Au2SnSb (R-3m)

The starting structure is a calculated one from the Alexandria database (agm001940167).

Our DFT code relaxed the cell in PBEsol, with our DFT code's soft PAW datasets, plane waves to 420 eV, Gaussian smearing of 0.1 eV. A copy was also relaxed with the hybrid HSE06 (our DFT code).

Computing times, on virtual CPUs of a shared AMD EPYC server
Method | k-points | One run
PBEsol (our DFT code) | 10×10×10 | 34 s on 1 CPU
r2SCAN (our DFT code) | 10×10×10 | 27 s on 1 CPU
HSE06 (our DFT code) | 8×8×8 | 36 s on 6 CPUs
One run is the wall time to compute the 4-atom cell from scratch, at fixed geometry with those k-points, plus any analysis of its bands, orbitals and charges, which differs between methods.

PBEsol: This metal's shear constants change too much with the k-mesh or smearing to give. The plasma energy is the unscreened one, from the bands' slopes on the Fermi surface, which was sampled on a fine grid of its own, and not on the k-mesh. It is not the plasmon's energy, which is shifted by transitions between bands. Among metals that have been measured, Drude fits to optical data mostly come within 10% of such values for simple and noble metals. They are up to about 40% lower for transition metals and their compounds, and lower still for strongly correlated ones. The mean over directions is a root mean square. Spin-orbit coupling can matter with Au: in tests on metals with 5d elements, it lowered the plasma energy by 5% typically and 17% at most. The product ρλ of resistivity and mean free path follows from the Fermi surface alone, which was sampled on a fine grid of its own, and not on the k-mesh. It assumes one mean free path λ for all electrons, and gives neither ρ nor λ by itself. The smaller it is, the less resistivity a thin film's or wire's surfaces add. As a guide to real films it is rough: among metals that have been measured, fits to resistivity against thickness match it for some, and are larger for most, at times tenfold. The mean over directions is a harmonic one. Spin-orbit coupling can matter with Au: in tests on W and Pt, it raised ρλ by 10 to 25%. HSE06 tends to make a metal's bands too wide and its moments too large, so a GGA is often nearer to measurement.

{"space_group": "R-3m (No. 166, hexagonal axes)", "abc_angstrom": [4.01, 4.01, 19.427], "angles": [90, 90, 120], "sites": [["Sn", "3a", 0, 0, 0], ["Sb", "3b", 0, 0, 0.5], ["Au", "6c", 0, 0, 0.2499]]}

Formation energy (eV/atom): PBEsol gives −0.100, HSE06 gives −0.012
Volume per atom (Å³): PBEsol gives 22.54, HSE06 gives 23.05
Drude plasma energy (mean over directions), in eV: PBEsol gives 8.58
Resistivity times mean free path, ρλ (mean over directions), in 10⁻¹⁶ Ω m²: PBEsol gives 8.25

It has no band gap in PBEsol. It has none in HSE06 either. BEEF-vdW in the program VASP disagrees on the volume per atom, giving 24.75 Å³.

At 0 K, PBEsol finds no imaginary vibration in a supercell of 256 atoms.